Relaxed structures: SiCO4

In SiCO4, one C atom in 4 was replaced by B, Al or Ga. All runs used one cell of 24 atoms, in which the atoms and the lattice relaxed.

B substituting for C in SiCO4 (C2221), 1 in 4, spin-polarized, relaxed in PBEsol (VASP):
{"group": "C2", "cell": {"a": 13.995, "b": 6.372, "c": 6.37, "beta": 117.07}, "sites": [["B", "2a", 0, 0.0606, 0], ["C", "2b", 0, 0.5623, 0.5], ["C", "4c", 0.2498, 0.6887, 0.248], ["O", "4c", 0.0133, 0.4356, 0.3382], ["O", "4c", 0.0226, 0.9277, 0.8432], ["O", "4c", 0.0924, 0.6805, 0.6141], ["O", "4c", 0.0944, 0.1882, 0.1401], ["O", "4c", 0.1566, 0.5794, 0.2018], ["O", "4c", 0.1627, 0.0574, 0.6857], ["O", "4c", 0.2303, 0.3304, 0.5713], ["O", "4c", 0.2346, 0.801, 0.0489], ["Si", "4c", 0.1244, 0.381, 0.3223], ["Si", "4c", 0.1266, 0.8687, 0.811]]}

Al substituting for C in SiCO4 (C2221), 1 in 4, relaxed in PBEsol (VASP):
{"group": "C2", "cell": {"a": 14.374, "b": 6.522, "c": 6.579, "beta": 116.8}, "sites": [["Al", "2b", 0, 0.9207, 0.5], ["C", "2a", 0, 0.4348, 0], ["C", "4c", 0.247, 0.3241, 0.7489], ["O", "4c", 0.0096, 0.5572, 0.1817], ["O", "4c", 0.0402, 0.0655, 0.743], ["O", "4c", 0.0905, 0.3208, 0.0835], ["O", "4c", 0.1098, 0.7758, 0.5437], ["O", "4c", 0.1567, 0.3828, 0.5575], ["O", "4c", 0.1829, 0.9846, 0.1808], ["O", "4c", 0.2144, 0.653, 0.3151], ["O", "4c", 0.2266, 0.2653, 0.9269], ["Si", "4c", 0.1263, 0.5951, 0.4007], ["Si", "4c", 0.1342, 0.1479, 0.9657]]}

Ga substituting for C in SiCO4 (C2221), 1 in 4, relaxed in PBEsol (VASP):
{"group": "C2", "cell": {"a": 14.406, "b": 6.485, "c": 6.582, "beta": 116.77}, "sites": [["C", "2a", 0, 0.4405, 0], ["C", "4c", 0.2459, 0.3224, 0.7479], ["Ga", "2b", 0, 0.9183, 0.5], ["O", "4c", 0.01, 0.5631, 0.1827], ["O", "4c", 0.036, 0.067, 0.7527], ["O", "4c", 0.0907, 0.3263, 0.084], ["O", "4c", 0.1175, 0.7728, 0.5559], ["O", "4c", 0.156, 0.3777, 0.5544], ["O", "4c", 0.1848, 0.9853, 0.1844], ["O", "4c", 0.2148, 0.6495, 0.3127], ["O", "4c", 0.2252, 0.2649, 0.9254], ["Si", "4c", 0.1274, 0.5934, 0.4007], ["Si", "4c", 0.1337, 0.1482, 0.9684]]}
